Relaxed structures: InAlPAs

Films of InAlPAs were cut with (010) or (100) faces. Each has the bulk's composition, and bare surfaces. Indices refer to the conventional cell of the ordered crystal (Pmm2). On the tetragonal axes of the simpler crystal in which P and As aren't told apart, (010) is of the type {100} and (100) is of the type {100}. The in-plane lattice was held at the bulk's, and all atoms relaxed.

InAlPAs (Pmm2), relaxed in HSE06 (VASP):
{"group": "Pmm2", "cell": {"a": 4.08, "b": 4.092, "c": 11.589}, "sites": [["Al", "1b", 0, 0.5, 0.8756], ["Al", "1c", 0.5, 0, 0.116], ["As", "1a", 0, 0, 0.9955], ["As", "1d", 0.5, 0.5, 0.2343], ["In", "1b", 0, 0.5, 0.3744], ["In", "1c", 0.5, 0, 0.6344], ["P", "1a", 0, 0, 0.5041], ["P", "1d", 0.5, 0.5, 0.7656]]}

The (010) surface of InAlPAs (Pmm2), 10.2 Å film, relaxed in HSE06 (VASP):
20
Lattice="4.0796 0 0 0 11.5888 0 0 0 21.1831" pbc="T T F"
P 2.04 2.703 6.291
As 2.04 8.993 6.293
Al 0 1.689 6.93
In 0 7.597 6.963
In 2.04 4.105 8.437
P 0 5.623 8.508
Al 2.04 10.11 8.496
As 0 11.513 8.592
Al 0 1.373 10.592
P 2.04 2.673 10.592
In 0 7.106 10.592
As 2.04 8.761 10.592
As 0 11.513 12.591
In 2.04 4.105 12.746
P 0 5.623 12.675
Al 2.04 10.11 12.687
In 0 7.597 14.22
Al 0 1.689 14.253
P 2.04 2.703 14.892
As 2.04 8.993 14.89

The (010) surface of InAlPAs (Pmm2), 10.2 Å film, relaxed in PBEsol (GPAW):
20
Lattice="4.077 0 0 0 11.54 0 0 0 21.1831" pbc="T T F"
P 2.038 2.727 6.278
As 2.038 8.948 6.279
Al 0 1.71 6.944
In 0 7.567 6.991
In 2.038 4.08 8.448
P 0 5.587 8.518
Al 2.038 10.051 8.491
As 0 11.457 8.587
Al 0 1.362 10.592
P 2.038 2.658 10.592
In 0 7.067 10.592
As 2.038 8.714 10.592
As 0 11.457 12.597
In 2.038 4.08 12.735
P 0 5.587 12.666
Al 2.038 10.051 12.692
Al 0 1.71 14.24
In 0 7.567 14.192
P 2.038 2.727 14.905
As 2.038 8.948 14.905

The (010) surface of InAlPAs (Pmm2), 10.2 Å film, relaxed in r2SCAN (VASP):
20
Lattice="4.0821 0 0 0 11.5879 0 0 0 21.1831" pbc="T T F"
P 2.041 2.696 6.289
As 2.041 9 6.293
Al 0 1.688 6.922
In 0 7.6 6.96
In 2.041 4.101 8.438
P 0 5.62 8.505
Al 2.041 10.112 8.498
As 0 11.513 8.589
Al 0 1.371 10.592
P 2.041 2.665 10.592
In 0 7.105 10.592
As 2.041 8.765 10.592
As 0 11.513 12.594
In 2.041 4.101 12.745
P 0 5.62 12.678
Al 2.041 10.112 12.685
In 0 7.6 14.223
Al 0 1.688 14.261
P 2.041 2.696 14.894
As 2.041 9 14.89

The (100) surface of InAlPAs (Pmm2), 10.2 Å film, relaxed in HSE06 (VASP):
20
Lattice="11.5888 0 0 0 4.0924 0 0 0 21.1575" pbc="T T F"
As 8.885 2.046 6.146
P 2.604 2.046 6.442
Al 9.976 0 6.923
In 3.91 0 6.968
In 7.42 2.046 8.362
P 5.905 0 8.482
As 0.142 0 8.599
Al 1.541 2.046 8.554
In 4.419 0 10.579
Al 10.273 0 10.579
P 2.852 2.046 10.579
As 8.883 2.046 10.579
As 0.142 0 12.558
Al 1.541 2.046 12.604
P 5.905 0 12.676
In 7.42 2.046 12.795
In 3.91 0 14.189
Al 9.976 0 14.235
P 2.604 2.046 14.715
As 8.885 2.046 15.012

The (100) surface of InAlPAs (Pmm2), 10.2 Å film, relaxed in PBEsol (GPAW):
20
Lattice="11.54 0 0 0 4.0895 0 0 0 21.1575" pbc="T T F"
As 8.814 2.045 6.134
P 2.595 2.045 6.427
Al 9.908 0 6.938
In 3.89 0 6.994
In 7.394 2.045 8.369
P 5.891 0 8.491
As 0.152 0 8.594
Al 1.553 2.045 8.552
In 4.409 0 10.579
Al 10.237 0 10.579
P 2.855 2.045 10.579
As 8.846 2.045 10.579
As 0.152 0 12.564
Al 1.553 2.045 12.605
P 5.891 0 12.666
In 7.394 2.045 12.788
In 3.89 0 14.163
Al 9.908 0 14.22
P 2.595 2.045 14.731
As 8.814 2.045 15.024

The (100) surface of InAlPAs (Pmm2), 10.2 Å film, relaxed in r2SCAN (VASP):
20
Lattice="11.5879 0 0 0 4.0956 0 0 0 21.1575" pbc="T T F"
As 8.89 2.048 6.141
P 2.597 2.048 6.442
Al 9.978 0 6.913
In 3.906 0 6.965
In 7.424 2.048 8.362
P 5.906 0 8.479
As 0.14 0 8.596
Al 1.538 2.048 8.554
In 4.418 0 10.579
Al 10.273 0 10.579
P 2.847 2.048 10.579
As 8.889 2.048 10.579
As 0.14 0 12.562
Al 1.538 2.048 12.604
P 5.906 0 12.679
In 7.424 2.048 12.796
In 3.906 0 14.193
Al 9.978 0 14.245
P 2.597 2.048 14.716
As 8.89 2.048 15.016
